Relaxed structures: GeSiO4

Films of GeSiO4 with (010) faces were cut to different thicknesses. Each has the bulk's composition, and bare surfaces. Indices refer to the conventional cell of the ordered crystal (Cc). The in-plane lattice was held at the bulk's, and all atoms relaxed.

GeSiO4 (Cc), relaxed in PBE (Quantum ESPRESSO):
{"group": "Cc", "cell": {"a": 5.125, "b": 8.868, "c": 8.514, "beta": 91.5}, "sites": [["Ge", "4a", 0.0759, 0.373, 0.3369], ["O", "4a", 0.1459, 0.434, 0.823], ["O", "4a", 0.1515, 0.3226, 0.531], ["O", "4a", 0.2456, 0.1473, 0.7811], ["O", "4a", 0.2652, 0.2594, 0.2145], ["Si", "4a", 0.0732, 0.2891, 0.7113]]}

The (010) surface of GeSiO4 (Cc), 4.4 Å film, relaxed in PBE (Quantum ESPRESSO):
12
Lattice="8.5136 0.0013 0 -0.1345 5.1233 0 0 0 16.2588" pbc="T T F"
O 5.629 1.22 6.992
O 2.178 3.81 6.961
O 8.193 2.068 7.273
Si 6.673 2.163 7.898
Ge 1.22 2.595 7.893
O 6.365 3.738 8.035
O 2.175 1.176 8.224
Ge 5.544 0.034 8.366
Si 2.349 4.724 8.361
O 3.869 4.629 8.986
O 6.502 1.249 9.298
O 1.305 3.781 9.267

The (010) surface of GeSiO4 (Cc), 8.9 Å film, relaxed in PBE (Quantum ESPRESSO):
24
Lattice="8.5136 0.0013 0 -0.1345 5.1233 0 0 0 20.6942" pbc="T T F"
O 2.116 3.864 6.873
O 5.655 1.18 6.967
O 8.203 2.021 7.286
Ge 1.222 2.632 7.839
Si 6.677 2.124 7.888
O 6.38 3.701 8.011
O 2.238 1.241 8.112
Si 2.34 4.779 8.264
Ge 5.412 5.111 8.335
O 3.848 4.597 8.883
O 1.299 3.85 9.196
O 6.482 1.209 9.289
O 2.226 1.208 11.406
O 5.556 3.85 11.498
O 8.105 4.598 11.811
Si 6.597 4.779 12.43
Ge 1.155 5.111 12.359
O 6.494 1.241 12.582
O 2.123 3.701 12.684
Si 2.42 2.124 12.806
Ge 5.478 2.633 12.855
O 3.946 2.021 13.408
O 1.398 1.179 13.727
O 6.373 3.865 13.822

The (010) surface of GeSiO4 (Cc), 13.3 Å film, relaxed in PBE (Quantum ESPRESSO):
36
Lattice="8.5136 0.0013 0 -0.1345 5.1233 0 0 0 25.1296" pbc="T T F"
O 1.979 4.16 7.328
O 8.145 2.184 7.632
O 5.559 1.219 7.823
Ge 1.122 2.843 8.159
O 6.399 3.842 8.441
Si 6.651 2.248 8.457
O 2.207 1.538 8.556
Si 2.397 5.081 8.656
Ge 5.718 0.029 9.33
O 3.791 4.809 9.343
O 1.235 4.148 9.63
O 6.832 1.433 9.898
O 5.65 4.341 10.992
Ge 1.198 4.285 11.507
O 1.747 0.839 11.658
O 8.12 3.834 12.02
O 2.476 3.267 12.09
Si 6.58 4.364 12.284
Si 2.39 1.802 12.846
O 6.8 0.706 13.04
O 3.931 1.272 13.109
O 5.936 3.402 13.472
Ge 5.522 1.724 13.623
O 1.46 1.779 14.138
O 2.508 3.994 15.232
O 5.56 1.587 15.5
O 8.115 2.248 15.787
Ge 1.393 2.59 15.799
Si 6.721 2.52 16.473
O 6.396 4.1 16.574
O 2.21 1.279 16.688
Si 2.327 4.809 16.673
Ge 5.446 0.282 16.97
O 1.235 3.78 17.307
O 3.821 4.745 17.498
O 6.303 1.599 17.802
